Relaxed structures: Pb4SnS3Se2

One point defect at a time was put into Pb4SnS3Se2: Sn-on-S antisite (site 3 of 3); Pb-on-Se antisite (next to 6 Pb). The perfect cell has 30 atoms. Its lattice was held, and the atoms relaxed.

Pb4SnS3Se2 (Imm2), relaxed in r2SCAN+rVV10:
{"group": "Imm2", "cell": {"a": 4.233, "b": 6.003, "c": 21.196}, "sites": [["Pb", "2a", 0, 0, 0.1943], ["Pb", "2a", 0, 0, 0.4012], ["Pb", "2a", 0, 0, 0.7997], ["Pb", "2a", 0, 0, 0.9988], ["S", "2b", 0, 0.5, 0.1985], ["S", "2b", 0, 0.5, 0.3993], ["S", "2b", 0, 0.5, 0.5985], ["Se", "2b", 0, 0.5, 0.0055], ["Se", "2b", 0, 0.5, 0.799], ["Sn", "2a", 0, 0, 0.6051]]}

A neutral Sn-on-S antisite (site 3 of 3) in Pb4SnS3Se2 (Imm2), 30-atom cell, relaxed in r2SCAN:
30
Lattice="-4.2566 -6.0387 0 8.5132 -6.0387 0 -2.1283 -3.0194 10.6583" pbc="T T T"
Pb 2.128 -9.058 2.096
Pb 6.345 -9 2.105
Pb 2.168 -3.078 2.105
S 2.129 -6.096 2.155
Sn -2.128 -6.039 2.189
S 6.384 -5.981 2.155
Pb 4.257 -6.039 4.247
Pb 4.179 -12.072 4.288
Se -0.017 -9.07 4.275
Se 4.274 -9.046 4.275
Pb 0.077 -6.044 4.288
Se 0 -3.019 4.345
S 1.99 -12.083 6.506
Pb 2.128 -9.058 6.524
Pb -2.129 -9.037 6.486
S -2.128 -6.039 6.497
S 2.267 -6.033 6.506
Pb -2.128 -3.041 6.486
Sn 0 -12.077 8.34
Sn -4.2 -6.073 8.449
Sn -0.056 -6.004 8.449
S -4.257 -9.058 8.546
S 0.064 -9.103 8.521
S 4.192 -9.013 8.521
Se 2.132 -12.069 10.547
Se -2.128 -6.039 10.47
Se 2.125 -6.047 10.547
Pb 2.102 -15.05 10.647
Pb -2.102 -9.105 10.647
Pb 2.128 -9.058 10.635

A neutral Sn-on-S antisite (site 3 of 3) in Pb4SnS3Se2 (Imm2), 30-atom cell, relaxed in PBEsol:
30
Lattice="-4.2032 -5.9637 0 8.4064 -5.9637 0 -2.1016 -2.9819 10.5172" pbc="T T T"
Pb 4.203 -5.964 0.013
Pb 2.102 -8.946 2.074
Pb 6.29 -8.869 2.067
S 2.117 -6.02 2.125
S 6.289 -5.908 2.125
Pb 2.116 -3.058 2.067
Sn -2.102 -5.964 2.153
Se -0.007 -8.954 4.232
Se 4.21 -8.937 4.232
Pb 4.203 -5.964 4.194
Pb 4.133 -11.923 4.269
Pb 0.07 -5.968 4.269
Se 0 -2.982 4.27
S 2.022 -11.932 6.399
Pb -2.101 -8.924 6.41
Pb 2.102 -8.946 6.425
S -2.102 -5.964 6.371
S 2.181 -5.959 6.399
Pb -2.102 -3.004 6.41
Sn 0 -11.927 8.262
Sn -4.185 -5.979 8.321
Sn -0.018 -5.948 8.321
S 0.042 -8.969 8.422
S -4.203 -8.946 8.442
S 4.161 -8.923 8.422
Se 2.09 -11.922 10.379
Se -2.102 -5.964 10.351
Se 2.113 -5.969 10.379
Pb -2.066 -8.972 10.495
Pb 6.27 -8.92 10.495

A neutral Sn-on-S antisite (site 3 of 3) in Pb4SnS3Se2 (Imm2), 30-atom cell, relaxed in r2SCAN+rVV10:
30
Lattice="-4.2327 -6.003 0 8.4655 -6.003 0 -2.1164 -3.0015 10.5979" pbc="T T T"
Pb 2.116 -9.004 2.088
Pb 6.324 -8.945 2.088
S 2.124 -6.061 2.142
S 6.342 -5.945 2.142
Pb 2.141 -3.061 2.088
Sn -2.116 -6.003 2.176
Pb 4.233 -6.003 4.222
Pb 4.164 -12.001 4.28
Se -0.014 -9.016 4.253
Se 4.247 -8.993 4.253
Pb 0.069 -6.008 4.28
Se 0 -3.001 4.311
S -2.116 -6.003 6.441
S 1.997 -12.012 6.464
Pb -2.115 -8.985 6.455
Pb 2.116 -9.004 6.476
S 2.235 -5.997 6.464
Pb -2.118 -3.021 6.455
Sn 0 -12.006 8.311
Sn -4.196 -6.027 8.394
Sn -0.036 -5.979 8.394
S -4.233 -9.004 8.502
S 0.057 -9.044 8.476
S 4.176 -8.965 8.476
Se -2.116 -6.003 10.416
Se 2.113 -11.999 10.472
Se 2.12 -6.01 10.472
Pb 2.088 -14.971 10.589
Pb -2.088 -9.041 10.589
Pb 2.116 -9.004 10.594

A neutral Pb-on-Se antisite (next to 6 Pb) in Pb4SnS3Se2 (Imm2), 30-atom cell, relaxed in r2SCAN:
30
Lattice="-4.2566 -6.0387 0 8.5132 -6.0387 0 -2.1283 -3.0194 10.6583" pbc="T T T"
Pb -4.23 -6.036 0.074
Pb -0.026 -6.041 0.074
S -2.128 -6.039 2.044
Pb 2.128 -9.058 2.107
Pb 6.355 -9.057 2.063
Pb 2.158 -3.02 2.063
S 2.096 -6.059 2.16
S 6.417 -6.019 2.16
Pb 4.136 -12.007 4.271
Se -0.014 -9.071 4.27
Se 4.271 -9.046 4.27
Pb 0.121 -6.109 4.271
Pb 4.257 -6.039 4.296
Pb 0 -3.019 4.268
S 2.13 -12.061 6.375
S 2.126 -6.056 6.375
Pb 2.128 -9.058 6.548
S -2.128 -6.039 6.541
Pb -2.14 -9.127 6.584
Pb 6.396 -8.989 6.584
Sn -4.176 -6.035 8.389
Sn -0.081 -6.042 8.389
Sn 0 -12.077 8.521
S -4.257 -9.058 8.564
S 0.065 -9.084 8.578
S 4.192 -9.032 8.578
Se 2.056 -12.076 10.494
Se -2.128 -6.039 10.491
Se 2.2 -6.04 10.494
Pb 2.128 -9.058 10.637

A neutral Pb-on-Se antisite (next to 6 Pb) in Pb4SnS3Se2 (Imm2), 30-atom cell, relaxed in PBEsol:
30
Lattice="-4.2032 -5.9637 0 8.4064 -5.9637 0 -2.1016 -2.9819 10.5172" pbc="T T T"
Pb 4.203 -5.964 0.013
Pb -4.204 -5.966 0.063
Pb 0.001 -5.961 0.063
Pb 6.278 -8.946 2.005
Pb 2.128 -2.981 2.005
Pb 2.102 -8.946 2.09
S -2.102 -5.964 2.075
S 2.102 -5.978 2.11
S 6.305 -5.949 2.11
Pb 4.163 -11.859 4.204
Se -0.006 -8.973 4.227
Se 4.209 -8.918 4.227
Pb 0.04 -6.033 4.204
Pb 4.203 -5.964 4.216
Pb 0 -2.982 4.222
S 2.071 -11.922 6.36
Pb 2.102 -8.946 6.432
S -2.102 -5.964 6.393
S 2.132 -5.969 6.36
Pb -2.096 -8.972 6.505
Pb 6.3 -8.919 6.505
Sn 0 -11.927 8.337
Sn -4.18 -5.967 8.271
Sn -0.023 -5.96 8.271
S 0.028 -8.968 8.461
S -4.203 -8.946 8.468
S 4.176 -8.923 8.461
Se 2.069 -11.925 10.366
Se -2.102 -5.964 10.367
Se 2.134 -5.966 10.366

A neutral Pb-on-Se antisite (next to 6 Pb) in Pb4SnS3Se2 (Imm2), 30-atom cell, relaxed in r2SCAN+rVV10:
30
Lattice="-4.2327 -6.003 0 8.4655 -6.003 0 -2.1164 -3.0015 10.5979" pbc="T T T"
Pb -4.221 -6.002 0.063
Pb -0.011 -6.004 0.063
Pb 6.325 -9.002 2.041
Pb 2.141 -3.003 2.041
Pb 2.116 -9.004 2.098
S -2.116 -6.003 2.07
S 2.099 -6.021 2.141
S 6.367 -5.985 2.141
Pb 4.162 -11.941 4.238
Pb 0.071 -6.068 4.238
Pb 0 -3.001 4.246
Se -0.005 -9.025 4.254
Se 4.238 -8.984 4.254
Pb 4.233 -6.003 4.258
S 2.1 -11.995 6.379
S 2.133 -6.014 6.379
Pb -2.123 -9.053 6.539
Pb 2.116 -9.004 6.496
Pb 6.355 -8.956 6.539
S -2.116 -6.003 6.473
Sn -4.183 -6.001 8.34
Sn -0.05 -6.004 8.34
Sn 0 -12.006 8.434
S -4.233 -9.004 8.524
S 0.047 -9.031 8.532
S 4.186 -8.978 8.532
Se 2.061 -12.004 10.437
Se -2.116 -6.003 10.441
Se 2.171 -6.004 10.437
Pb 2.116 -9.004 10.597
